Relaxed structures: InCu3O2

In InCu3O2, one Cu atom in 12 was replaced by Mg, Mn or Zn. All runs used one cell of 24 atoms, in which the atoms and the lattice relaxed.

Mg substituting for Cu in InCu3O2 (R-3m), 1 in 12, relaxed in PBE (VASP):
{"group": "C2/m", "cell": {"a": 9.267, "b": 12.07, "c": 7.701, "beta": 110.58}, "sites": [["Cu", "2d", 0, 0.5, 0.5], ["Cu", "4e", 0.25, 0.25, 0], ["Cu", "8j", 0.1271, 0.1274, 0.2458], ["Cu", "8j", 0.1298, 0.377, 0.2542], ["In", "4h", 0, 0.2587, 0.5], ["In", "4i", 0.2458, 0, 0.9979], ["Mg", "2c", 0, 0, 0.5], ["O", "4i", 0.0126, 0.5, 0.264], ["O", "4i", 0.0178, 0, 0.2587], ["O", "8j", 0.2417, 0.2523, 0.2376]]}

Mn substituting for Cu in InCu3O2 (R-3m), 1 in 12, spin-polarized, relaxed in PBE (VASP):
{"group": "C2/m", "cell": {"a": 9.404, "b": 11.979, "c": 7.6, "beta": 110.17}, "sites": [["Cu", "2d", 0, 0.5, 0.5], ["Cu", "4e", 0.25, 0.25, 0], ["Cu", "8j", 0.1267, 0.1258, 0.2528], ["Cu", "8j", 0.1311, 0.3749, 0.255], ["In", "4h", 0, 0.2535, 0.5], ["In", "4i", 0.2381, 0.5, 0.9883], ["Mn", "2c", 0, 0, 0.5], ["O", "4i", 0.0118, 0, 0.2573], ["O", "4i", 0.0153, 0.5, 0.2609], ["O", "8j", 0.2425, 0.2493, 0.2411]]}

Zn substituting for Cu in InCu3O2 (R-3m), 1 in 12, relaxed in PBE (VASP):
24
Lattice="-5.9676 3.4261 -3.2613 5.9335 3.4257 -3.1965 -0.0167 -6.8811 -3.2613" pbc="T T T"
Zn -1.772 -1.018 -7.339
O -0.082 -0.042 -6.998
In -5.908 -3.406 -6.472
Cu 1.444 -0.894 -6.4
Cu -0.057 1.705 -6.4
Cu 2.973 -3.532 -6.326
Cu -1.577 4.348 -6.326
O -2.942 -1.694 -5.857
O 2.965 -1.743 -5.758
O -0.031 3.447 -5.758
O -0.011 -3.411 -3.947
O -2.964 1.703 -3.947
O 2.907 1.683 -3.935
In -3.009 -1.732 -3.35
Cu -1.5 -4.298 -3.28
Cu 1.489 -4.278 -3.257
Cu -4.477 0.858 -3.28
Cu -2.965 3.436 -3.257
Cu -0.035 -1.724 -3.175
In 2.954 -1.666 -3.212
Cu -1.515 0.839 -3.175
Cu 1.436 0.834 -3.191
In 0.03 3.399 -3.212
O -0.038 -0.017 -2.439
